Relaxed structures: Ca2BiSb2

Biaxial strain was applied to Ca2BiSb2 in the (100) plane. Positive strain is tensile. The atoms and the rest of the lattice relaxed, so that the only stress is the imposed one.

Ca2BiSb2 (Immm), relaxed in r2SCAN (our DFT code):
{"group": "Immm", "cell": {"a": 4.368, "b": 7.762, "c": 8.994}, "sites": [["Bi", "2b", 0, 0.5, 0.5], ["Ca", "4i", 0, 0, 0.2798], ["Sb", "4g", 0, 0.3008, 0]]}

Ca2BiSb2 (Immm), relaxed in PBEsol+D3(BJ) (VASP):
{"group": "Immm", "cell": {"a": 4.281, "b": 7.553, "c": 8.637}, "sites": [["Bi", "2b", 0, 0.5, 0.5], ["Ca", "4i", 0, 0, 0.2809], ["Sb", "4g", 0, 0.3005, 0]]}

Ca2BiSb2 (Immm), relaxed in rMS-RPBEl (VASP):
{"group": "Immm", "cell": {"a": 4.421, "b": 7.732, "c": 9.142}, "sites": [["Bi", "2b", 0, 0.5, 0.5], ["Ca", "4i", 0, 0, 0.2801], ["Sb", "4g", 0, 0.2998, 0]]}

Ca2BiSb2 (Immm), relaxed in rev-vdW-DF2 (CP2K):
{"group": "Immm", "cell": {"a": 4.393, "b": 7.892, "c": 8.974}, "sites": [["Bi", "2b", 0, 0.5, 0.5], ["Ca", "4i", 0, 0, 0.2823], ["Sb", "4g", 0, 0.2986, 0]]}

Ca2BiSb2 (Immm), -2.4% biaxial strain in the (100) plane, relaxed in r2SCAN (our DFT code):
{"group": "Immm", "cell": {"a": 4.465, "b": 7.576, "c": 8.778}, "sites": [["Bi", "2b", 0, 0.5, 0.5], ["Ca", "4i", 0, 0, 0.2803], ["Sb", "4g", 0, 0.3003, 0]]}

Ca2BiSb2 (Immm), -2.4% biaxial strain in the (100) plane, relaxed in PBEsol (our DFT code):
{"group": "Immm", "cell": {"a": 4.45, "b": 7.475, "c": 8.637}, "sites": [["Bi", "2b", 0, 0.5, 0.5], ["Ca", "4i", 0, 0, 0.2819], ["Sb", "4g", 0, 0.2992, 0]]}

Ca2BiSb2 (Immm), -2.4% biaxial strain in the (100) plane, relaxed in PBEsol+D3(BJ) (VASP):
{"group": "Immm", "cell": {"a": 4.393, "b": 7.371, "c": 8.43}, "sites": [["Bi", "2b", 0, 0.5, 0.5], ["Ca", "4i", 0, 0, 0.2822], ["Sb", "4g", 0, 0.2994, 0]]}

Ca2BiSb2 (Immm), -2.4% biaxial strain in the (100) plane, relaxed in rMS-RPBEl (VASP):
{"group": "Immm", "cell": {"a": 4.532, "b": 7.548, "c": 8.924}, "sites": [["Bi", "2b", 0, 0.5, 0.5], ["Ca", "4i", 0, 0, 0.2806], ["Sb", "4g", 0, 0.2987, 0]]}

Ca2BiSb2 (Immm), -2.4% biaxial strain in the (100) plane, relaxed in HSE06 (our DFT code):
{"group": "Immm", "cell": {"a": 4.477, "b": 7.527, "c": 8.81}, "sites": [["Bi", "2b", 0, 0.5, 0.5], ["Ca", "4i", 0, 0, 0.2807], ["Sb", "4g", 0, 0.3003, 0]]}

Ca2BiSb2 (Immm), -2.4% biaxial strain in the (100) plane, relaxed in rev-vdW-DF2 (CP2K):
{"group": "Immm", "cell": {"a": 4.498, "b": 7.704, "c": 8.758}, "sites": [["Bi", "2b", 0, 0.5, 0.5], ["Ca", "4i", 0, 0, 0.2828], ["Sb", "4g", 0, 0.2979, 0]]}

Ca2BiSb2 (Immm), -1.2% biaxial strain in the (100) plane, relaxed in r2SCAN (our DFT code):
{"group": "Immm", "cell": {"a": 4.415, "b": 7.669, "c": 8.886}, "sites": [["Bi", "2b", 0, 0.5, 0.5], ["Ca", "4i", 0, 0, 0.28], ["Sb", "4g", 0, 0.3006, 0]]}

Ca2BiSb2 (Immm), -1.2% biaxial strain in the (100) plane, relaxed in PBEsol (our DFT code):
{"group": "Immm", "cell": {"a": 4.393, "b": 7.567, "c": 8.743}, "sites": [["Bi", "2b", 0, 0.5, 0.5], ["Ca", "4i", 0, 0, 0.2812], ["Sb", "4g", 0, 0.2998, 0]]}

Ca2BiSb2 (Immm), -1.2% biaxial strain in the (100) plane, relaxed in PBEsol+D3(BJ) (VASP):
{"group": "Immm", "cell": {"a": 4.335, "b": 7.462, "c": 8.533}, "sites": [["Bi", "2b", 0, 0.5, 0.5], ["Ca", "4i", 0, 0, 0.2814], ["Sb", "4g", 0, 0.3001, 0]]}

Ca2BiSb2 (Immm), -1.2% biaxial strain in the (100) plane, relaxed in rMS-RPBEl (VASP):
{"group": "Immm", "cell": {"a": 4.473, "b": 7.641, "c": 9.033}, "sites": [["Bi", "2b", 0, 0.5, 0.5], ["Ca", "4i", 0, 0, 0.2801], ["Sb", "4g", 0, 0.2994, 0]]}

Ca2BiSb2 (Immm), -1.2% biaxial strain in the (100) plane, relaxed in HSE06 (our DFT code):
{"group": "Immm", "cell": {"a": 4.418, "b": 7.62, "c": 8.918}, "sites": [["Bi", "2b", 0, 0.5, 0.5], ["Ca", "4i", 0, 0, 0.28], ["Sb", "4g", 0, 0.3009, 0]]}

Ca2BiSb2 (Immm), -1.2% biaxial strain in the (100) plane, relaxed in rev-vdW-DF2 (CP2K):
{"group": "Immm", "cell": {"a": 4.443, "b": 7.799, "c": 8.866}, "sites": [["Bi", "2b", 0, 0.5, 0.5], ["Ca", "4i", 0, 0, 0.2825], ["Sb", "4g", 0, 0.2984, 0]]}

Ca2BiSb2 (Immm), +1.2% biaxial strain in the (100) plane, relaxed in r2SCAN (our DFT code):
{"group": "Immm", "cell": {"a": 4.32, "b": 7.855, "c": 9.102}, "sites": [["Bi", "2b", 0, 0.5, 0.5], ["Ca", "4i", 0, 0, 0.2798], ["Sb", "4g", 0, 0.3008, 0]]}

Ca2BiSb2 (Immm), +1.2% biaxial strain in the (100) plane, relaxed in PBEsol (our DFT code):
{"group": "Immm", "cell": {"a": 4.289, "b": 7.751, "c": 8.955}, "sites": [["Bi", "2b", 0, 0.5, 0.5], ["Ca", "4i", 0, 0, 0.2805], ["Sb", "4g", 0, 0.3005, 0]]}

Ca2BiSb2 (Immm), +1.2% biaxial strain in the (100) plane, relaxed in PBEsol+D3(BJ) (VASP):
{"group": "Immm", "cell": {"a": 4.23, "b": 7.643, "c": 8.741}, "sites": [["Bi", "2b", 0, 0.5, 0.5], ["Ca", "4i", 0, 0, 0.2805], ["Sb", "4g", 0, 0.3008, 0]]}

Ca2BiSb2 (Immm), +1.2% biaxial strain in the (100) plane, relaxed in rMS-RPBEl (VASP):
{"group": "Immm", "cell": {"a": 4.368, "b": 7.827, "c": 9.253}, "sites": [["Bi", "2b", 0, 0.5, 0.5], ["Ca", "4i", 0, 0, 0.2799], ["Sb", "4g", 0, 0.3, 0]]}

Ca2BiSb2 (Immm), +1.2% biaxial strain in the (100) plane, relaxed in HSE06 (our DFT code):
{"group": "Immm", "cell": {"a": 4.319, "b": 7.805, "c": 9.135}, "sites": [["Bi", "2b", 0, 0.5, 0.5], ["Ca", "4i", 0, 0, 0.2792], ["Sb", "4g", 0, 0.3018, 0]]}

Ca2BiSb2 (Immm), +1.2% biaxial strain in the (100) plane, relaxed in rev-vdW-DF2 (CP2K):
{"group": "Immm", "cell": {"a": 4.344, "b": 7.988, "c": 9.081}, "sites": [["Bi", "2b", 0, 0.5, 0.5], ["Ca", "4i", 0, 0, 0.2822], ["Sb", "4g", 0, 0.2987, 0]]}

Ca2BiSb2 (Immm), +2.4% biaxial strain in the (100) plane, relaxed in r2SCAN (our DFT code):
{"group": "Immm", "cell": {"a": 4.271, "b": 7.948, "c": 9.209}, "sites": [["Bi", "2b", 0, 0.5, 0.5], ["Ca", "4i", 0, 0, 0.2798], ["Sb", "4g", 0, 0.3007, 0]]}

Ca2BiSb2 (Immm), +2.4% biaxial strain in the (100) plane, relaxed in PBEsol (our DFT code):
{"group": "Immm", "cell": {"a": 4.236, "b": 7.842, "c": 9.062}, "sites": [["Bi", "2b", 0, 0.5, 0.5], ["Ca", "4i", 0, 0, 0.2802], ["Sb", "4g", 0, 0.3007, 0]]}

Ca2BiSb2 (Immm), +2.4% biaxial strain in the (100) plane, relaxed in PBEsol+D3(BJ) (VASP):
{"group": "Immm", "cell": {"a": 4.178, "b": 7.734, "c": 8.844}, "sites": [["Bi", "2b", 0, 0.5, 0.5], ["Ca", "4i", 0, 0, 0.28], ["Sb", "4g", 0, 0.301, 0]]}

Ca2BiSb2 (Immm), +2.4% biaxial strain in the (100) plane, relaxed in rMS-RPBEl (VASP):
{"group": "Immm", "cell": {"a": 4.314, "b": 7.92, "c": 9.363}, "sites": [["Bi", "2b", 0, 0.5, 0.5], ["Ca", "4i", 0, 0, 0.2797], ["Sb", "4g", 0, 0.3003, 0]]}

Ca2BiSb2 (Immm), +2.4% biaxial strain in the (100) plane, relaxed in HSE06 (our DFT code):
{"group": "Immm", "cell": {"a": 4.259, "b": 7.898, "c": 9.243}, "sites": [["Bi", "2b", 0, 0.5, 0.5], ["Ca", "4i", 0, 0, 0.2784], ["Sb", "4g", 0, 0.3024, 0]]}

Ca2BiSb2 (Immm), +2.4% biaxial strain in the (100) plane, relaxed in rev-vdW-DF2 (CP2K):
{"group": "Immm", "cell": {"a": 4.297, "b": 8.083, "c": 9.189}, "sites": [["Bi", "2b", 0, 0.5, 0.5], ["Ca", "4i", 0, 0, 0.282], ["Sb", "4g", 0, 0.299, 0]]}

Ca2BiSb2 (Immm), +2.4% biaxial strain in the (100) plane, other dimensions held, relaxed in r2SCAN (our DFT code):
{"group": "Immm", "cell": {"a": 4.368, "b": 7.948, "c": 9.209}, "sites": [["Bi", "2b", 0, 0.5, 0.5], ["Ca", "4i", 0, 0, 0.2801], ["Sb", "4g", 0, 0.3005, 0]]}

Ca2BiSb2 (Immm), +2.4% biaxial strain in the (100) plane, other dimensions held, relaxed in PBEsol (our DFT code):
{"group": "Immm", "cell": {"a": 4.342, "b": 7.842, "c": 9.062}, "sites": [["Bi", "2b", 0, 0.5, 0.5], ["Ca", "4i", 0, 0, 0.2808], ["Sb", "4g", 0, 0.3001, 0]]}

Ca2BiSb2 (Immm), +2.4% biaxial strain in the (100) plane, other dimensions held, relaxed in PBEsol+D3(BJ) (VASP):
{"group": "Immm", "cell": {"a": 4.281, "b": 7.734, "c": 8.844}, "sites": [["Bi", "2b", 0, 0.5, 0.5], ["Ca", "4i", 0, 0, 0.2808], ["Sb", "4g", 0, 0.3004, 0]]}

Ca2BiSb2 (Immm), +2.4% biaxial strain in the (100) plane, other dimensions held, relaxed in rMS-RPBEl (VASP):
{"group": "Immm", "cell": {"a": 4.419, "b": 7.92, "c": 9.363}, "sites": [["Bi", "2b", 0, 0.5, 0.5], ["Ca", "4i", 0, 0, 0.2808], ["Sb", "4g", 0, 0.2995, 0]]}

Ca2BiSb2 (Immm), +2.4% biaxial strain in the (100) plane, other dimensions held, relaxed in HSE06 (our DFT code):
{"group": "Immm", "cell": {"a": 4.368, "b": 7.898, "c": 9.243}, "sites": [["Bi", "2b", 0, 0.5, 0.5], ["Ca", "4i", 0, 0, 0.2794], ["Sb", "4g", 0, 0.3016, 0]]}

Ca2BiSb2 (Immm), +2.4% biaxial strain in the (100) plane, other dimensions held, relaxed in rev-vdW-DF2 (CP2K):
{"group": "Immm", "cell": {"a": 4.393, "b": 8.083, "c": 9.189}, "sites": [["Bi", "2b", 0, 0.5, 0.5], ["Ca", "4i", 0, 0, 0.2824], ["Sb", "4g", 0, 0.2984, 0]]}
